Relaxed structures: Mg2ZnAl2

Superlattices of Mg2ZnAl2 and Mg2SiAl2 were built with (001) interfaces. Each has n planes of Zn and then n of Si, and n was varied. Indices refer to the conventional cell of the ordered crystal (P2/m). Each stands free: its atoms and lattice relaxed, so the two kinds of layer share one in-plane lattice. The two pure crystals are given unstrained, in the same structure.

Mg2ZnAl2 (P2/m), relaxed in PBEsol (our DFT code) (doubtful: the k-mesh, or the interpolation on it, may be too coarse):
{"group": "P2/m", "cell": {"a": 4.525, "b": 2.919, "c": 7.201, "beta": 107.34}, "sites": [["Al", "2n", 0.1987, 0.5, 0.3928], ["Mg", "2m", 0.3879, 0, 0.7845], ["Zn", "1b", 0, 0.5, 0]]}

Mg2ZnAl2 (P2/m), relaxed in MS0 (VASP) (doubtful: it relaxed to a cell whose proportions differ from the given one's by over 8%):
{"group": "P2/m", "cell": {"a": 4.378, "b": 3.1, "c": 7.103, "beta": 107.11}, "sites": [["Al", "2n", 0.1987, 0.5, 0.3941], ["Mg", "2m", 0.3883, 0, 0.784], ["Zn", "1b", 0, 0.5, 0]]}

Mg4ZnSiAl4 (Pmmm), 1 + 1 superlattice, relaxed in r2SCAN (GPAW) (doubtful: the k-mesh, or the interpolation on it, may be too coarse):
{"group": "Pmmm", "cell": {"a": 2.972, "b": 4.368, "c": 13.859}, "sites": [["Al", "2s", 0.5, 0, 0.1958], ["Al", "2t", 0.5, 0.5, 0.3036], ["Mg", "2q", 0, 0, 0.3925], ["Mg", "2r", 0, 0.5, 0.1074], ["Si", "1b", 0.5, 0, 0], ["Zn", "1h", 0.5, 0.5, 0.5]]}

Mg4ZnSiAl4 (Pmmm), 1 + 1 superlattice, relaxed in MS0 (VASP) (doubtful: the k-mesh, or the interpolation on it, may be too coarse):
{"group": "Pmmm", "cell": {"a": 2.997, "b": 4.366, "c": 13.902}, "sites": [["Al", "2s", 0.5, 0, 0.1954], ["Al", "2t", 0.5, 0.5, 0.3015], ["Mg", "2q", 0, 0, 0.3932], ["Mg", "2r", 0, 0.5, 0.1058], ["Si", "1b", 0.5, 0, 0], ["Zn", "1h", 0.5, 0.5, 0.5]]}

Mg4ZnSiAl4 (Pmmm), 1 + 1 superlattice, relaxed in HSE06 (our DFT code) (doubtful: the k-mesh, or the interpolation on it, may be too coarse):
{"group": "Pmmm", "cell": {"a": 2.962, "b": 4.358, "c": 14.176}, "sites": [["Al", "2s", 0.5, 0, 0.1954], ["Al", "2t", 0.5, 0.5, 0.3034], ["Mg", "2q", 0, 0, 0.3927], ["Mg", "2r", 0, 0.5, 0.1066], ["Si", "1b", 0.5, 0, 0], ["Zn", "1h", 0.5, 0.5, 0.5]]}

Mg4ZnSiAl4 (Pmma), 2 + 2 superlattice, relaxed in r2SCAN (GPAW) (doubtful: the k-mesh, or the interpolation on it, may be too coarse):
{"group": "Pmma", "cell": {"a": 4.378, "b": 2.964, "c": 27.714}, "sites": [["Al", "2f", 0.25, 0.5, 0.0272], ["Al", "2f", 0.25, 0.5, 0.2235], ["Al", "2f", 0.25, 0.5, 0.5267], ["Al", "2f", 0.25, 0.5, 0.7228], ["Mg", "2e", 0.25, 0, 0.3221], ["Mg", "2e", 0.25, 0, 0.4293], ["Mg", "2e", 0.25, 0, 0.8207], ["Mg", "2e", 0.25, 0, 0.9281], ["Si", "2f", 0.25, 0.5, 0.125], ["Zn", "2f", 0.25, 0.5, 0.6242]]}

Mg4ZnSiAl4 (Pmma), 2 + 2 superlattice, relaxed in MS0 (VASP) (doubtful: the k-mesh, or the interpolation on it, may be too coarse):
{"group": "Pmma", "cell": {"a": 4.372, "b": 2.994, "c": 27.735}, "sites": [["Al", "2f", 0.25, 0.5, 0.0268], ["Al", "2f", 0.25, 0.5, 0.2232], ["Al", "2f", 0.25, 0.5, 0.5261], ["Al", "2f", 0.25, 0.5, 0.7239], ["Mg", "2e", 0.25, 0, 0.3223], ["Mg", "2e", 0.25, 0, 0.4287], ["Mg", "2e", 0.25, 0, 0.8218], ["Mg", "2e", 0.25, 0, 0.9273], ["Si", "2f", 0.25, 0.5, 0.1242], ["Zn", "2f", 0.25, 0.5, 0.624]]}

Mg4ZnSiAl4 (Pmma), 2 + 2 superlattice, relaxed in HSE06 (our DFT code) (doubtful: the k-mesh, or the interpolation on it, may be too coarse):
{"group": "Pmma", "cell": {"a": 4.361, "b": 2.958, "c": 28.361}, "sites": [["Al", "2f", 0.25, 0.5, 0.0274], ["Al", "2f", 0.25, 0.5, 0.2223], ["Al", "2f", 0.25, 0.5, 0.5269], ["Al", "2f", 0.25, 0.5, 0.7233], ["Mg", "2e", 0.25, 0, 0.3215], ["Mg", "2e", 0.25, 0, 0.4284], ["Mg", "2e", 0.25, 0, 0.8219], ["Mg", "2e", 0.25, 0, 0.9284], ["Si", "2f", 0.25, 0.5, 0.1246], ["Zn", "2f", 0.25, 0.5, 0.6247]]}

Mg2SiAl2 (P2/m), unstable to distortion according to a learned potential, relaxed in r2SCAN (GPAW) (doubtful: the k-mesh, or the interpolation on it, may be too coarse):
{"group": "P2/m", "cell": {"a": 4.304, "b": 2.98, "c": 7.252, "beta": 106.68}, "sites": [["Al", "2n", 0.1972, 0.5, 0.3906], ["Mg", "2m", 0.3911, 0, 0.7874], ["Si", "1b", 0, 0.5, 0]]}

Mg2SiAl2 (P2/m), unstable to distortion according to a learned potential, relaxed in MS0 (VASP) (doubtful: the k-mesh, or the interpolation on it, may be too coarse):
{"group": "P2/m", "cell": {"a": 4.333, "b": 3.014, "c": 7.156, "beta": 105.41}, "sites": [["Al", "2n", 0.2024, 0.5, 0.3927], ["Mg", "2m", 0.3838, 0, 0.7887], ["Si", "1b", 0, 0.5, 0]]}

Mg2SiAl2 (P2/m), unstable to distortion according to a learned potential, relaxed in HSE06 (our DFT code) (doubtful: the k-mesh, or the interpolation on it, may be too coarse):
{"group": "P2/m", "cell": {"a": 4.299, "b": 2.94, "c": 7.419, "beta": 106.81}, "sites": [["Al", "2n", 0.1939, 0.5, 0.3888], ["Mg", "2m", 0.3953, 0, 0.7912], ["Si", "1b", 0, 0.5, 0]]}
